Relaxed structures: ScGeSbTe4

One point defect at a time was put into ScGeSbTe4: Sc-on-Sb antisite; Te vacancy (next to 3 Sb and 3 Sc). The perfect cell has 28 atoms. Its lattice was held, and the atoms relaxed.

A neutral Sc-on-Sb antisite in ScGeSbTe4 (R3m), 28-atom cell, relaxed in r2SCAN+rVV10:
{"group": "R3m", "cell": {"a": 8.343, "c": 41.95}, "sites": [["Ge", "3a", 0, 0, 0.4301], ["Ge", "9b", 0.1678, 0.3356, 0.7626], ["Sb", "9b", 0.1677, 0.3354, 0.9047], ["Sc", "3a", 0, 0, 0.0008], ["Sc", "3a", 0, 0, 0.5839], ["Sc", "9b", 0.0005, 0.5002, 0.0006], ["Te", "3a", 0, 0, 0.1303], ["Te", "3a", 0, 0, 0.2921], ["Te", "3a", 0, 0, 0.7048], ["Te", "3a", 0, 0, 0.8644], ["Te", "9b", 0.0021, 0.5011, 0.7048], ["Te", "9b", 0.0031, 0.5015, 0.2913], ["Te", "9b", 0.1668, 0.3337, 0.4638], ["Te", "9b", 0.1781, 0.3562, 0.2033]]}

A neutral Sc-on-Sb antisite in ScGeSbTe4 (R3m), 28-atom cell, relaxed in rVV10:
{"group": "R3m", "cell": {"a": 8.514, "c": 42.055}, "sites": [["Ge", "3a", 0, 0, 0.5692], ["Ge", "9b", 0.0034, 0.5017, 0.57], ["Sb", "9b", 0.0019, 0.5009, 0.4299], ["Sc", "3a", 0, 0, 0.4165], ["Sc", "3a", 0, 0, 0.9993], ["Sc", "9b", 0.1668, 0.3337, 0.3326], ["Te", "3a", 0, 0, 0.1372], ["Te", "3a", 0, 0, 0.2951], ["Te", "3a", 0, 0, 0.7072], ["Te", "3a", 0, 0, 0.8682], ["Te", "9b", 0.0002, 0.5001, 0.8682], ["Te", "9b", 0.0256, 0.5128, 0.1313], ["Te", "9b", 0.1681, 0.3363, 0.6286], ["Te", "9b", 0.1692, 0.3384, 0.0419]]}

A neutral Te vacancy (next to 3 Sb and 3 Sc) in ScGeSbTe4 (R3m), 28-atom cell, relaxed in r2SCAN+rVV10:
{"group": "R3m", "cell": {"a": 8.343, "c": 41.95}, "sites": [["Ge", "3a", 0, 0, 0.4287], ["Ge", "9b", 0.1673, 0.3346, 0.7636], ["Sb", "3a", 0, 0, 0.5719], ["Sb", "9b", 0.1819, 0.3637, 0.9086], ["Sc", "3a", 0, 0, 0.9994], ["Sc", "9b", 0.1761, 0.3522, 0.3347], ["Te", "3a", 0, 0, 0.1318], ["Te", "3a", 0, 0, 0.7083], ["Te", "3a", 0, 0, 0.8713], ["Te", "9b", 0.0008, 0.5004, 0.1306], ["Te", "9b", 0.0027, 0.5014, 0.8662], ["Te", "9b", 0.0034, 0.5017, 0.2922], ["Te", "9b", 0.1701, 0.3402, 0.036]]}

A neutral Te vacancy (next to 3 Sb and 3 Sc) in ScGeSbTe4 (R3m), 28-atom cell, relaxed in rVV10:
{"group": "R3m", "cell": {"a": 8.514, "c": 42.055}, "sites": [["Ge", "3a", 0, 0, 0.5706], ["Ge", "9b", 0.001, 0.5005, 0.5692], ["Sb", "3a", 0, 0, 0.4293], ["Sb", "9b", 0.0281, 0.5141, 0.4258], ["Sc", "3a", 0, 0, 0.0001], ["Sc", "9b", 0.0195, 0.5098, 0.9984], ["Te", "3a", 0, 0, 0.1305], ["Te", "3a", 0, 0, 0.2915], ["Te", "3a", 0, 0, 0.8673], ["Te", "9b", 0.008, 0.504, 0.2972], ["Te", "9b", 0.167, 0.3339, 0.2015], ["Te", "9b", 0.1681, 0.3362, 0.4686], ["Te", "9b", 0.1682, 0.3364, 0.0406]]}
